Hf4Zr2VSb2 (Amm2)

This crystal was derived from Zr6CrSb2 (P-62m) by replacing Cr by V, then replacing 66.7% of the Zr by Hf in an ordered pattern.

We optimised the atoms and lattice with plane-wave PBEsol in our DFT code, keeping the symmetry. For comparison we relaxed it with the hybrid HSE06 (our DFT code), the machine-learned potential MACE-MPA-0 and r2SCAN (our DFT code).

Computing times, on virtual CPUs of a shared AMD EPYC server
Method | k-points | One run
PBEsol (our DFT code) | 5×5×9 | 79 s on 1 CPU
r2SCAN (our DFT code) | 5×5×9 | 78 s on 1 CPU
OFR2 (VASP) | 5×5×9 | not given
HSE06 (our DFT code) | 5×5×9 | 91 s on 8 CPUs
MACE-MPA-0 | n/a | under 1 s on 1 CPU
PBEsol+DMFT (w2dynamics) | 10×6×6 | not given
One run is the wall time to compute the 9-atom cell from scratch, at fixed geometry with those k-points, plus any analysis of its bands, orbitals and charges, which differs between methods. DMFT's k-points and times are for primitive cells, which can have fewer atoms, and one run covers its bands and all the iterations of its loop.

HSE06 tends to make a metal's bands too wide and its moments too large, so a GGA is often nearer to measurement. The density of states is a broadened average over interpolated bands, and can be 20% or more from the value at the Fermi level itself.

The crystal is orthorhombic, Amm2 (No. 38), with a = 3.647 Å, b = 13.314 Å, c = 7.670 Å. Its sites are V 2a (0, 0, 0.003); Hf 2a (0, 0, 0.395), 4d (0, 0.3033, 0.303), 2b (1/2, 0, 0.755); Zr 4e (1/2, 0.1234, 0.121); Sb 4e (1/2, 0.1661, 0.500).

At 0 K, PBEsol finds no imaginary vibration at the zone centre, though r2SCAN finds almost no stiffness against one strain. Its PBEsol energy of mixing from Zr6VSb2 and Hf6VSb2 in the P-62m structure is +20 meV/atom.

Property | PBEsol | HSE06 | MACE-MPA-0 | r2SCAN
Formation energy (eV/atom) | −0.380 | −0.421 | −0.356 | −0.389
Volume per atom (Å³) | 20.69 | 21.33 | 21.32 | 21.31
Bulk modulus (GPa) | 119 | n/a | 105 | n/a
Density of states within 0.4 eV of E_F (states/eV per atom) | 0.81 | 0.52 | n/a | 0.76
Shear modulus (GPa) | 47 | n/a | 47 | n/a
Debye temperature from elasticity (K) | 255 | n/a | 257 | n/a

It has no band gap in PBEsol, and the states at the Fermi level are mainly Hf d and Zr d. It has none in HSE06 either. Dynamical mean-field theory (PBEsol+DMFT in w2dynamics; U = 4.9 eV and J = 0.64 eV on V d; a static U of 2 eV on Sb p) describes the paramagnet at 600 K. Such results depend on U and J, and some true Mott insulators stay metals. The paramagnet is a Fermi liquid. It has a mass enhancement of 1.1 and no large unscreened d moment.